Computed properties of Ba2Sr4PbSnO2 (P-4m2)

Ba2Sr4PbSnO2 was modelled from Sr6PbSnO2 (P4/mmm; itself made from Ca3PbO by substitution) by replacing 33.3% of the Sr by Ba in an ordered pattern.

Method
GPAW relaxed the cell in LDA, with GPAW's LDA PAW data sets, plane waves to 800 eV, Gaussian smearing of 0.02 eV. A copy was also relaxed with the machine-learned potential SevenNet-0+D3(BJ) and PBE+D3 (VASP).

Computing times, on virtual CPUs of a shared server
Method | k-points | One run
LDA (GPAW) | 5×5×3 | 6 min on 2 CPUs
PBE+D3 (VASP) | 5×5×3 | not given
PBE0 (VASP) | 3×3×1 | not given
SevenNet-0+D3(BJ) | n/a | under 1 s on 1 CPU
One run is the wall time to compute the 10-atom cell from scratch, at fixed geometry with those k-points, plus any analysis of its bands, orbitals and charges, which differs between methods.

Structure
data_Ba2Sr4PbSnO2
_symmetry_space_group_name_H-M 'P-4m2'
_symmetry_Int_Tables_number 115
_cell_length_a 5.208
_cell_length_b 5.208
_cell_length_c 10.14
_cell_angle_alpha 90
_cell_angle_beta 90
_cell_angle_gamma 90
loop_
_atom_site_label
_atom_site_fract_x
_atom_site_fract_y
_atom_site_fract_z
O1 0.5 0.5 0.2504
Ba1 0 0.5 0.2512
Sr1 0.5 0.5 0
Sr2 0.5 0 0.2512
Sr3 0.5 0.5 0.5
Sn1 0 0 0.5
Pb1 0 0 0

Properties
Property | Method and value
Formation energy (eV/atom) | LDA gives −1.622, SevenNet-0+D3(BJ) gives −1.565, PBE+D3 gives −1.478
Volume per atom (Å³) | LDA gives 27.51, SevenNet-0+D3(BJ) gives 29.18, PBE+D3 gives 29.30
Bulk modulus (GPa) | SevenNet-0+D3(BJ) gives 44

It has no band gap in LDA. mBJ in the program VASP has no result, as it failed a test of convergence.

Stability
At 0 K, SevenNet-0+D3(BJ) finds no imaginary vibration in a supercell of 40 atoms. Its LDA energy of mixing from Sr6PbSnO2 and Ba6PbSnO2 in the P4/mmm structure is +25 meV/atom.